Magnetic moments of Eu2PtNi6P4 (Pmn21)

The starting structure is that of Pr2Ni7P4 (Pmn21), with Pr replaced by Eu, and the Ni on one of its sites replaced by Pt.

VASP relaxed the atoms and the lattice in PBE+U, with PBE PAW potentials (P, Ni_pv, Eu, Pt), a 520 eV cutoff, Gaussian smearing of 0.1 eV, U = 6 eV on Eu f and 7×3×3 k-points along the computed cell's own vectors. The spins are collinear and spin–orbit coupling is left out, so no moment has an orbital part. An atom's moment is the part within a sphere round it, so the atoms' moments needn't add up to the cell's. In a test, a search of spin orders like the one below ended with antiparallel spins for three in four known antiferromagnets, and with parallel ones for seven in eight ferromagnets.

Computing times, on virtual CPUs of a shared Intel Xeon server
Method | k-points | Work | Runs | Total CPU time
PBE+U (VASP) | 7×3×3 | 1 cell of 26 atoms, relaxed | 5 | 36 h
A total includes any relaxation, mostly from another method's geometry, and further runs for band edges, spin states, other properties or references, whose cells and meshes can differ.

The PBE+U formation energy is against the pure elements, each relaxed by the same method, and has no fitted corrections. In a test on known compounds, such values lay typically 0.05 eV per atom from measured enthalpies, and over 0.18 in one case of ten. It doesn't show whether the crystal is stable against other compounds.

The crystal is orthorhombic (Pmn21). Its 26-atom cell in POSCAR format:
Eu2PtNi6P4
1.0
3.7983 0 0
0 9.347 0
0 0 10.6597
P Ni Eu Pt
8 12 4 2
Direct
0 0.5228 0.717
0.5 0.4772 0.217
0 0.8154 0.2966
0.5 0.1846 0.7966
0 0.1689 0.0934
0.5 0.8311 0.5934
0 0.1931 0.4652
0.5 0.8069 0.9652
0 0.5863 0.296
0.5 0.4137 0.796
0 0.3226 0.2604
0.5 0.6774 0.7604
0 0.2478 0.9035
0.5 0.7522 0.4035
0 0.9387 0.4782
0.5 0.0613 0.9782
0 0.2765 0.6726
0.5 0.7235 0.1726
0 0.6976 0.58
0.5 0.3024 0.08
0 0.5565 0.9974
0.5 0.4435 0.4974
0 0.936 0.7838
0.5 0.064 0.2838
0 0.9044 0.0868
0.5 0.0956 0.5868

Spin moments in μB, in the same order of atoms:
PBE+U: −0.02 −0.02 −0.01 −0.01 −0.01 −0.01 −0.02 −0.02 −0.02 −0.02 −0.02 −0.02 0.01 0.01 0.02 0.02 0.00 0.00 0.00 0.00 6.67 6.67 6.65 6.65 0.00 0.00

Net spin moment of the 26-atom cell: PBE+U gives 28.02 μB
Formation energy: PBE+U gives −0.720 eV/atom
Volume: PBE+U gives 14.56 Å³ per atom

In PBE+U the state given has parallel spins, and no gap or one of under 0.1 eV. Its spins started with sizes of 1.5 μB on Ni and 7 μB on Eu. The crystal was first relaxed from a start with the spin of Eu opposed to those of the 3d metals, and two other patterns of signs were then tried at that geometry. The first state is the one given. The nearest other had antiparallel spins that cancel, and lay within 1 meV per atom of Eu of it, above or below. So small a difference leaves the true order open. The relaxation kept the symmetry of the atoms and their starting spins. Any distortions of under 0.02 Å were then averaged out.